Computed properties of Fe4IrNiSi2 (P-4m2)

The starting structure is a calculated one from the Open Quantum Materials Database.

How was it computed?
PBEsol: plane-wave DFT (VASP), gave the structure
HSE06: hybrid DFT (our DFT code), at the PBEsol geometry

Computing times, on virtual CPUs of a shared AMD EPYC server
Method | k-points | One run
PBEsol (VASP) | 10×10×7 | not given
TM (VASP) | 10×10×7 | not given
r2SCAN (our DFT code) | 10×10×7 | 1.8 min on 1 CPU
HSE06 (our DFT code) | 8×8×6 | 80 s on 8 CPUs
PBEsol+DMFT (w2dynamics) | 12×12×8 | not given
One run is the wall time to compute the 8-atom cell from scratch, at fixed geometry with those k-points, plus any analysis of its bands, orbitals and charges, which differs between methods. DMFT's k-points and times are for primitive cells, which can have fewer atoms, and one run covers its bands and all the iterations of its loop.

The anisotropy is the energy with the spins across an axis, as a mean over such directions, less that with them along it. Here that axis is the crystal's main axis of symmetry. It is the spin-orbit part alone, with no dipolar or shape energy, for a perfectly ordered crystal at 0 K, from the magnetic force theorem on a finer k-mesh than the one listed (in the first method, 16×16×12). In tests on 17 metals, PBEsol gave the measured sign for 16, but came within a factor of two for only 10. HSE06 tends to make a metal's bands too wide and its moments too large, so a GGA is often nearer to measurement. Bulk Fe4IrNiSi2 was computed with parallel spins. At its relaxed geometry under PBEsol, one antiparallel start ends about 75 meV per magnetic atom higher, and no other order was tried.

Where are the atoms?
The crystal is tetragonal (P-4m2). Its primitive cell in fractional coordinates:
a, b, c = 4.035, 4.035, 5.571 Å; α, β, γ = 90°, 90°, 90°
Si 0 0.5 0.7605
Si 0.5 0 0.2395
Fe 0 0 0
Fe 0.5 0.5 0.5
Fe 0 0.5 0.2366
Fe 0.5 0 0.7634
Ni 0.5 0.5 0
Ir 0 0 0.5

What does the calculation predict?
Property | PBEsol | HSE06
Formation energy (eV/atom) | −0.359 | n/a
Spin moment per atom (μB) | 1.11 | 1.41
Volume per atom (Å³) | 11.34 | n/a
Magnetocrystalline anisotropy (positive for an easy axis), in meV/atom | 0.072 | n/a

It has no band gap in PBEsol, and the states at the Fermi level are mainly Fe d. It has none in HSE06 either. r2SCAN in our DFT code disagrees on the magnetocrystalline anisotropy (positive for an easy axis), giving −0.182 meV/atom. LDA in our DFT code disagrees on the magnetocrystalline anisotropy (positive for an easy axis), giving 0.010 meV/atom. Dynamical mean-field theory (PBEsol+DMFT in w2dynamics; U = 6.6 eV and J = 0.82 eV on Fe d; U = 8.5 eV and J = 0.93 eV on Ni d) describes the paramagnet at 600 K. Such results depend on U and J. The paramagnet is a bad metal, in which d electrons of Fe scatter too strongly to form quasiparticles, so it has no mass enhancement. It has unscreened d moments of up to 2.4 μB.

What is known of its stability?
At 0 K, the machine-learned potential PET-OMat-S finds no imaginary vibration in a supercell of 64 atoms.